Relaxed structures: GaAl3As4

In GaAl3As4, one Ga atom in 4 was replaced by Ni, Zn or Sn. All runs used one cell of 32 atoms, in which the atoms and the lattice relaxed.

GaAl3As4 (P-4m2), relaxed in PBE (GPAW):
{"group": "P-4m2", "cell": {"a": 4.066, "c": 11.463}, "sites": [["Al", "1d", 0, 0, 0.5], ["Al", "2f", 0.5, 0.5, 0.2505], ["As", "2g", 0, 0.5, 0.1265], ["As", "2g", 0, 0.5, 0.6247], ["Ga", "1a", 0, 0, 0]]}

Ni substituting for Ga in GaAl3As4 (P-4m2), 1 in 4, spin-polarized, relaxed in PBE (GPAW):
{"group": "I-4m2", "cell": {"a": 8.096, "c": 22.861}, "sites": [["Al", "2c", 0, 0.5, 0.25], ["Al", "2d", 0, 0.5, 0.75], ["Al", "4e", 0, 0, 0.2512], ["Al", "16j", 0.2471, 0.2484, 0.1241], ["As", "8i", 0, 0.2373, 0.0594], ["As", "8i", 0, 0.2489, 0.8122], ["As", "8i", 0, 0.2506, 0.5632], ["As", "8i", 0, 0.2519, 0.3134], ["Ga", "2b", 0, 0, 0.5], ["Ga", "4f", 0, 0.5, 0.0005], ["Ni", "2a", 0, 0, 0]]}

Zn substituting for Ga in GaAl3As4 (P-4m2), 1 in 4, relaxed in PBE (GPAW):
{"group": "I-4m2", "cell": {"a": 8.097, "c": 23.083}, "sites": [["Al", "2c", 0, 0.5, 0.25], ["Al", "2d", 0, 0.5, 0.75], ["Al", "4e", 0, 0, 0.249], ["Al", "16j", 0.2486, 0.2514, 0.125], ["As", "8i", 0, 0.2476, 0.0631], ["As", "8i", 0, 0.2486, 0.3117], ["As", "8i", 0, 0.2504, 0.563], ["As", "8i", 0, 0.2509, 0.8129], ["Ga", "2b", 0, 0, 0.5], ["Ga", "4f", 0, 0.5, 0.0009], ["Zn", "2a", 0, 0, 0]]}

Sn substituting for Ga in GaAl3As4 (P-4m2), 1 in 4, relaxed in PBE (GPAW):
{"group": "I-4m2", "cell": {"a": 8.193, "c": 23.056}, "sites": [["Al", "2c", 0, 0.5, 0.25], ["Al", "2d", 0, 0.5, 0.75], ["Al", "4e", 0, 0, 0.2471], ["Al", "16j", 0.2459, 0.2463, 0.6269], ["As", "8i", 0, 0.2464, 0.31], ["As", "8i", 0, 0.2485, 0.5632], ["As", "8i", 0, 0.2521, 0.8133], ["As", "8i", 0, 0.2674, 0.0679], ["Ga", "2b", 0, 0, 0.5], ["Ga", "4f", 0, 0.5, 0.5013], ["Sn", "2a", 0, 0, 0]]}
